Crystal record: PtGaF6 (C2/m)

PtGaF6 was derived from PtInF6 (C2/m) by replacing In by Ga.

Method
The geometry is from r2SCAN+rVV10 (500 eV cutoff) under symmetry constraints. Single-point runs followed with the hybrid HSE06. Values from rVV10 follow a separate relaxation.

Computing times, on virtual CPUs of a shared AMD EPYC server
Method | k-points | One run
r2SCAN+rVV10 | 9×9×8 | 69 s on 1 CPU
rVV10 | 9×9×8 | 49 s on 1 CPU
r2SCAN | 9×9×8 | 46 s on 1 CPU
HSE06 | 7×7×7 | 55 s on 4 CPUs
One run is the wall time to compute the 8-atom cell from scratch, at fixed geometry with those k-points, plus any analysis of its bands, orbitals and charges, which differs between methods.

HSE06 tends to make a metal's bands too wide and its moments too large, so a GGA is often nearer to measurement. The density of states is a broadened average over interpolated bands, and can be 20% or more from the value at the Fermi level itself. A review of the runs doubts the density of states, as the average over energy may be far from the value at the Fermi level itself, and can even change the other way.

Properties
Property | Method and value
Formation energy (eV/atom) | r2SCAN+rVV10 gives −1.985, rVV10 gives −1.851
Volume per atom (Å³) | r2SCAN+rVV10 gives 12.55, rVV10 gives 13.28
Bulk modulus (GPa) | rVV10 gives 46
Density of states at E_F (states/eV per atom) | r2SCAN+rVV10 gives 0.68, HSE06 gives 0.60, rVV10 gives 0.67
Shear modulus (GPa) | rVV10 gives 22
Highest phonon at Γ (cm⁻¹) | r2SCAN+rVV10 gives 574, rVV10 gives 535

It has no band gap in r2SCAN+rVV10, and the states at the Fermi level are mainly Pt d and F p. It has none in HSE06 either.

Stability
At 0 K, r2SCAN+rVV10 finds no imaginary vibration at the zone centre.

Structure
The crystal is monoclinic (C2/m). Its primitive cell in POSCAR format:
PtGaF6
1.0
2.5269 -4.0902 -0.0272
2.5269 4.0902 -0.0272
-1.3437 0 4.8714
F Ga Pt
6 1 1
Direct
0.272 0.272 0.7237
0.728 0.728 0.2763
0.1015 0.4084 0.2526
0.8985 0.5916 0.7474
0.5916 0.8985 0.7474
0.4084 0.1015 0.2526
0.5 0.5 0.5
0 0 0